Relaxed structures: CdZnO2

One point defect at a time was put into CdZnO2: Zn-on-Cd antisite; Cd interstitial. The perfect cell has 36 atoms. Its lattice was held, and the atoms relaxed.

A neutral Zn-on-Cd antisite in CdZnO2 (P3m1), 36-atom cell, relaxed in PBEsol (Quantum ESPRESSO):
{"group": "R3m", "cell": {"a": 10.119, "c": 16.891}, "sites": [["Cd", "3a", 0, 0, 0.6062], ["Cd", "3a", 0, 0, 0.9398], ["Cd", "18c", 0.0021, 0.3339, 0.9409], ["O", "3a", 0, 0, 0.1567], ["O", "3a", 0, 0, 0.4765], ["O", "3a", 0, 0, 0.8103], ["O", "9b", 0.2053, 0.1027, 0.3237], ["O", "9b", 0.221, 0.1105, 0.9973], ["O", "9b", 0.2221, 0.4442, 0.328], ["O", "18c", 0.0018, 0.3343, 0.1434], ["Zn", "3a", 0, 0, 0.2774], ["Zn", "9b", 0.2187, 0.1094, 0.1131], ["Zn", "9b", 0.2199, 0.11, 0.4401], ["Zn", "9b", 0.2219, 0.4437, 0.4428]]}

A neutral Cd interstitial in CdZnO2 (P3m1), 36-atom cell, relaxed in PBEsol (Quantum ESPRESSO):
37
Lattice="5.0597 -2.9212 5.6304 0 -5.8424 -5.6304 5.0597 2.9212 -5.6304" pbc="T T T"
O 4.996 -2.963 -7.555
Zn 5.052 2.811 -5.656
Zn 5.051 -2.969 -5.636
Zn 8.445 -2.968 -5.637
Zn 6.746 -0.048 -5.634
Zn 3.525 0.042 -5.455
Cd 1.69 -3.224 -5.395
O 5.061 -4.94 -5.194
O 8.433 -4.939 -5.194
O 6.748 -2.008 -5.172
O 3.486 -1.908 -4.996
O 5.135 0.936 -5
O 1.687 -5.273 -4.902
Cd 4.925 -4.9 -3.061
Cd 8.566 -4.9 -3.061
Cd 6.745 -1.885 -3.041
Cd 3.422 -2.014 -2.8
Cd 5.053 0.93 -2.8
Cd 1.686 -4.941 -2.721
O 6.746 -5.696 -2.019
O 3.436 -5.884 -1.925
O 5.179 -3.005 -1.854
O 8.311 -3.005 -1.853
O 1.685 -2.937 -1.934
O 6.746 -0.072 -1.949
O 3.33 -0.043 -1.949
Zn 6.745 -3.942 -1.089
Zn 3.382 -0.11 -0.025
Zn 6.747 -0.096 -0.024
Zn 4.908 -2.877 0.176
O 4.952 -4.829 0.631
O 3.297 -1.984 0.631
O 6.746 -2.033 0.569
Cd 5.008 -4.936 2.828
Cd 3.379 -1.992 2.831
Cd 6.745 -1.911 2.78
O 5.102 -2.966 3.681
